Computed properties of CrWMn2Rh12 (I4/mmm)

CrWMn2Rh12 was derived from CrMnRh6 (P4/mmm) by replacing 50% of the Cr by W in an ordered pattern.

Method
VASP relaxed the cell in r2SCAN, with PBE PAW potentials (Cr, Mn_pv, Rh_pv, W_sv), a 500 eV cutoff, Gaussian smearing of 0.1 eV. A copy was also relaxed with PBEsol (VASP) and the machine-learned potential PET-OMat-S.

Computing times, on virtual CPUs of a shared Intel Xeon server
Method | k-points | One run
r2SCAN (VASP) | 6×6×6 | not given
r2SCAN (GPAW) | 6×6×6 | 22 min on 8 CPUs
PBEsol (VASP) | 6×6×6 | not given
PET-OMat-S | n/a | under 1 s on 1 CPU
PBEsol+DMFT (w2dynamics) | 6×6×6 | not given
One run is the wall time to compute the 16-atom cell from scratch, at fixed geometry with those k-points, plus any analysis of its bands, orbitals and charges, which differs between methods. DMFT's k-points and times are for primitive cells, which can have fewer atoms, and one run covers its bands and all the iterations of its loop.

r2SCAN tends to overstate a metal's moments. The formation energy's elemental references include antiferromagnetic fcc Mn. The spins were started parallel, and another order may lie lower.

Structure
The crystal is tetragonal (I4/mmm). Its primitive cell in POSCAR format:
CrWMn2Rh12
1.0
5.3932 0 3.8048
0 5.3932 3.8048
-5.3932 0 3.8048
W Cr Mn Rh
1 1 2 12
Direct
0 0 0
0.5 0 0.5
0 0.5 0.5
0.5 0.5 0
0.7508 0.4984 0.7508
0.2492 0.5016 0.2492
0.2492 0 0.7508
0.7508 0 0.2492
0.2512 0.2471 0.0041
0.7488 0.2471 0.5017
0.2512 0.7529 0.4983
0.7488 0.7529 0.9959
0.5017 0.2471 0.7488
0.0041 0.2471 0.2512
0.9959 0.7529 0.7488
0.4983 0.7529 0.2512

Properties
Method | Formation energy (eV/atom) | Spin moment per atom (μB) | Volume per atom (Å³) | Bulk modulus (GPa)
r2SCAN | −0.230 | 0.55 | 13.83 | n/a
PBEsol | −0.167 | 0.42 | 13.36 | n/a
PET-OMat-S | −0.174 | n/a | 13.87 | 226

It has no band gap in r2SCAN, and the states at the Fermi level are mainly Rh d. Dynamical mean-field theory (PBEsol+DMFT in w2dynamics; U = 4.5 eV and J = 0.7 eV on Cr d; U = 6 eV and J = 0.76 eV on Mn d; U = 4.5 eV and J = 0.67 eV on Rh d) describes the paramagnet at 600 K. Such results depend on U and J. The paramagnet is a metal whose carriers scatter off the localised d electrons of Mn, so no mass enhancement is given. It has unscreened d moments of up to 3.7 μB.

Stability
At 0 K, PET-OMat-S finds no imaginary vibration at the zone centre.